Tetragonal MgP2 from first principles

MgP2 was built from MgAs2 (I4122) by replacing As by P.

The geometry is from HSE06 (VASP, 370 eV cutoff) under symmetry constraints. Single-point runs followed with RPA@r2SCAN (VASP). Values from r2SCAN (VASP) and the machine-learned potential MACE-MPA-0 follow a separate relaxation.

Computing times, on virtual CPUs of a shared Intel Xeon server
Method | k-points | One run
HSE06 (VASP) | 3×3×3 | not given
r2SCAN (VASP) | 6×6×6 | not given
GLLB-SC (GPAW) | 6×6×6 | 42 s on 2 CPUs
HSEsol (VASP) | 4×4×4 | not given
RPA@r2SCAN (VASP) | n/a | not given
MACE-MPA-0 | n/a | under 1 s on 1 CPU
One run is the wall time to compute the 6-atom cell from scratch, at fixed geometry with those k-points, plus any analysis of its bands, orbitals and charges, which differs between methods. Semilocal runs correct the energies, forces and stresses of HSE06 (VASP) and HSEsol (VASP) for a coarse k-mesh, and a single run's time leaves them out. The RPA's time for a cell covers about twenty starts of its program, on the primitive cell and several k-meshes, which count as one run.

The formation energy's elemental references include orthorhombic P. The RPA's numerical error is about 5 meV per atom in a crystal with a clear gap and 15 in one without, or at times three times that, so it doesn't resolve smaller differences. The HSE06 k-mesh is coarse, which can put its gap about 0.1 eV off.

{"space_group": "I4122 (No. 98)", "abc_angstrom": [7.666, 7.666, 4.368], "angles": [90, 90, 90], "sites": [["Mg", "4a", 0, 0, 0], ["P", "8f", 0.25, 0.0733, 0.375]]}

Mg has 4 P at 2.58 Å.

Property | Method and value
Band gap (eV) | HSE06 gives 2.04, r2SCAN gives 1.60
Formation energy (eV/atom) | HSE06 gives −0.451, r2SCAN gives −0.475, RPA@r2SCAN gives −0.486, MACE-MPA-0 gives −0.290
Volume per atom (Å³) | HSE06 gives 21.39, r2SCAN gives 21.46, MACE-MPA-0 gives 21.53
Bulk modulus (GPa) | HSE06 gives 50, r2SCAN gives 50, MACE-MPA-0 gives 44
Harmonic-mean electron mass (m_e) | r2SCAN gives 0.218
Harmonic-mean hole mass (m_e) | r2SCAN gives 0.36
Shear modulus (GPa) | HSE06 gives 25, r2SCAN gives 25, MACE-MPA-0 gives 12

In HSE06 the gap is direct.

At 0 K, PBEsol in the program VASP finds no imaginary vibration at the zone centre, though MACE-MPA-0 finds it unstable, with imaginary vibration in a supercell of 48 atoms (down to 64i cm⁻¹).